Crystal record: Sn2BiAsSe5 (Cmc21)

Sn2BiAsSe5 was built from Sn2BiSbSe5 (Cmc21) by replacing Sb by As.

The geometry is from PBEsol (VASP, 450 eV cutoff) under symmetry constraints. Values from the machine-learned potential PET-OMAD-S, r2SCAN (VASP) and r2SCAN-L (VASP) follow a separate relaxation.

Computing times, on virtual CPUs of a shared Intel Xeon server
Method | k-points | One run
PBEsol (VASP) | 7×7×2 | 3 min on 8 CPUs
r2SCAN (VASP) | 7×7×2 | 3.6 min on 16 CPUs
r2SCAN-L (VASP) | 7×7×2 | 4 min on 16 CPUs
HSE06 (VASP) | 4×4×1 | 21 min on 16 CPUs
PET-OMAD-S | n/a | under 1 s on 1 CPU
One run is the wall time to compute the 18-atom cell from scratch, at fixed geometry with those k-points, plus any analysis of its bands, orbitals and charges, which differs between methods.

A machine-learned potential finds that this structure, once disturbed, distorts and gains at least 51 meV per atom. Spin-orbit coupling is left out of the properties listed below, though the crystal holds Bi. r2SCAN-L is an orbital-free form of r2SCAN, which takes the density's Laplacian in place of the kinetic energy density. r2SCAN-L typically makes a semiconductor's gap 0.8 eV too narrow. The density of states is a broadened average over interpolated bands, and can be 20% or more from the value at the Fermi level itself.

The crystal is orthorhombic, Cmc21 (No. 36), with a = 3.921 Å, b = 17.004 Å, c = 14.668 Å. Its sites are Se 4a (0, 0.0075, 0.3129), 4a (0, 0.1185, 0.5595), 4a (0, 0.2123, 0.9661), 4a (0, 0.2359, 0.2204), 4a (0, 0.5745, 0.1357); Sn 4a (0, 0.6295, 0.3242), 4a (0, 0.4038, 0.1938); As 4a (0, 0.7273, 0.0885); Bi 4a (0, 0.0500, 0.9968).

Property | PBEsol | PET-OMAD-S | r2SCAN | r2SCAN-L
Band gap (eV) | 0.00 | n/a | n/a | 0.16
Formation energy (eV/atom) | −0.238 | −0.236 | n/a | −0.242
Volume per atom (Å³) | 27.17 | 27.03 | 29.77 | 29.95
Density of states within 0.4 eV of E_F (states/eV per atom) | 0.20 | n/a | n/a | n/a

It has no band gap in PBEsol.

At 0 K, PET-OMAD-S finds it unstable, with imaginary vibration at the zone centre (down to 56i cm⁻¹).